Relaxed structures: TiMnCo2

In TiMnCo2, every Co atom was replaced by Fe, Ru or Rh. Each began in the structure of TiMnCo2, and the atoms and the lattice relaxed within its symmetry.

TiMnCo2 (P4/mmm), spin-polarized, relaxed in LDA (GPAW):
{"group": "P4/mmm", "cell": {"a": 3.851, "c": 3.071}, "sites": [["Co", "2e", 0, 0.5, 0.5], ["Mn", "1a", 0, 0, 0], ["Ti", "1c", 0.5, 0.5, 0]]}

TiMnRh2 (P4/mmm), spin-polarized, not the ground state, relaxed in LDA (GPAW) (doubtful):
{"group": "P4/mmm", "cell": {"a": 3.878, "c": 3.505}, "sites": [["Mn", "1a", 0, 0, 0], ["Rh", "2e", 0, 0.5, 0.5], ["Ti", "1c", 0.5, 0.5, 0]]}

TiMnRh2 (P4/mmm), spin-polarized, not the ground state, relaxed in r2SCAN (GPAW) (doubtful: it relaxed to a cell whose proportions differ from the given one's by over 8%):
{"group": "P4/mmm", "cell": {"a": 4.254, "c": 3.203}, "sites": [["Mn", "1a", 0, 0, 0], ["Rh", "2e", 0, 0.5, 0.5], ["Ti", "1c", 0.5, 0.5, 0]]}

TiMnRh2 (P4/mmm), held on the lattice of TiMnCo2, spin-polarized, relaxed in PBEsol (VASP):
{"group": "P4/mmm", "cell": {"a": 3.974, "c": 3.005}, "sites": [["Mn", "1a", 0, 0, 0], ["Rh", "2e", 0, 0.5, 0.5], ["Ti", "1c", 0.5, 0.5, 0]]}

TiMnRh2 (P4/mmm), held on the lattice of TiMnCo2, spin-polarized, relaxed in r2SCAN (GPAW):
{"group": "P4/mmm", "cell": {"a": 4.073, "c": 3.02}, "sites": [["Mn", "1a", 0, 0, 0], ["Rh", "2e", 0, 0.5, 0.5], ["Ti", "1c", 0.5, 0.5, 0]]}
